Relaxed structures: CoPdNi3

A uniaxial stress strained CoPdNi3 along [001]. Positive strain is tensile. Indices refer to the conventional cell of the ordered crystal (Imm2). The atoms and the rest of the lattice relaxed, so that the only stress is the imposed one.

CoPdNi3 (Imm2), -1.2% uniaxial strain along [001], spin-polarized, relaxed in PBEsol (VASP):
{"group": "Imm2", "cell": {"a": 2.541, "b": 3.537, "c": 12.538}, "sites": [["Co", "2a", 0, 0, 0.3917], ["Ni", "2a", 0, 0, 0.203], ["Ni", "2a", 0, 0, 0.6078], ["Ni", "2a", 0, 0, 0.798], ["Pd", "2a", 0, 0, 0.9995]]}

CoPdNi3 (Imm2), +1.2% uniaxial strain along [001], spin-polarized, relaxed in PBEsol (VASP):
{"group": "Imm2", "cell": {"a": 2.542, "b": 3.48, "c": 12.843}, "sites": [["Co", "2a", 0, 0, 0.3901], ["Ni", "2a", 0, 0, 0.203], ["Ni", "2a", 0, 0, 0.6091], ["Ni", "2a", 0, 0, 0.7984], ["Pd", "2a", 0, 0, 0.9994]]}

CoPdNi3 (Imm2), +2.4% uniaxial strain along [001], spin-polarized, relaxed in PBEsol (VASP):
{"group": "Imm2", "cell": {"a": 2.543, "b": 3.45, "c": 12.995}, "sites": [["Co", "2a", 0, 0, 0.3893], ["Ni", "2a", 0, 0, 0.2031], ["Ni", "2a", 0, 0, 0.6097], ["Ni", "2a", 0, 0, 0.7985], ["Pd", "2a", 0, 0, 0.9994]]}

CoPdNi3 (Imm2), +2.4% uniaxial strain along [001], other dimensions held, spin-polarized, relaxed in PBEsol (VASP):
{"group": "Imm2", "cell": {"a": 2.541, "b": 3.509, "c": 12.995}, "sites": [["Co", "2a", 0, 0, 0.3896], ["Ni", "2a", 0, 0, 0.2031], ["Ni", "2a", 0, 0, 0.6095], ["Ni", "2a", 0, 0, 0.7985], ["Pd", "2a", 0, 0, 0.9994]]}
